Computed properties of SnPI (P3m1)

This crystal was modelled from SnPBr (P3m1; itself made from SnSe2 by substitution) by replacing Br by I.

How was it computed?
The geometry is from PBE+D3(BJ) (GPAW, 550 eV cutoff) under symmetry constraints. Values from rVV10 (VASP) follow a separate relaxation.

Computing times, on virtual CPUs of a shared server
Method | k-points | One run
PBE+D3(BJ) (GPAW) | 11×11×6 | 61 s on 2 CPUs
rVV10 (VASP) | 11×11×6 | not given
r2SCAN+D3(BJ) (VASP) | 11×11×6 | not given
One run is the wall time to compute the 3-atom cell from scratch, at fixed geometry with those k-points, plus any analysis of its bands, orbitals and charges, which differs between methods.

A machine-learned potential finds that this structure, once disturbed, distorts and gains at least 52 meV per atom. The density of states is a broadened average over interpolated bands, and can be 20% or more from the value at the Fermi level itself. The formation energy's elemental references include the I2 molecule and orthorhombic P. The Fermi velocity is from interpolated bands, which at times puts it 10 to 20% too low.

Where are the atoms?
The crystal is trigonal (P3m1). Its primitive cell in extended XYZ format, in Å:
3
Lattice="3.9613 0 0 -1.9807 3.4306 0 0 0 6.1663" pbc="T T T"
P 0 0 4.642
I 1.981 1.144 1.881
Sn 0 2.287 5.809

What does the calculation predict?
Formation energy (eV/atom): PBE+D3(BJ) gives −0.179
Volume per atom (Å³): PBE+D3(BJ) gives 27.93, rVV10 gives 30.07
Density of states at E_F (states/eV per atom): PBE+D3(BJ) gives 0.20, rVV10 gives 0.22
Mean Fermi velocity (10⁵ m/s): PBE+D3(BJ) gives 4.1, rVV10 gives 3.8

It has no band gap in PBE+D3(BJ), and the states at the Fermi level are mainly I p and P p.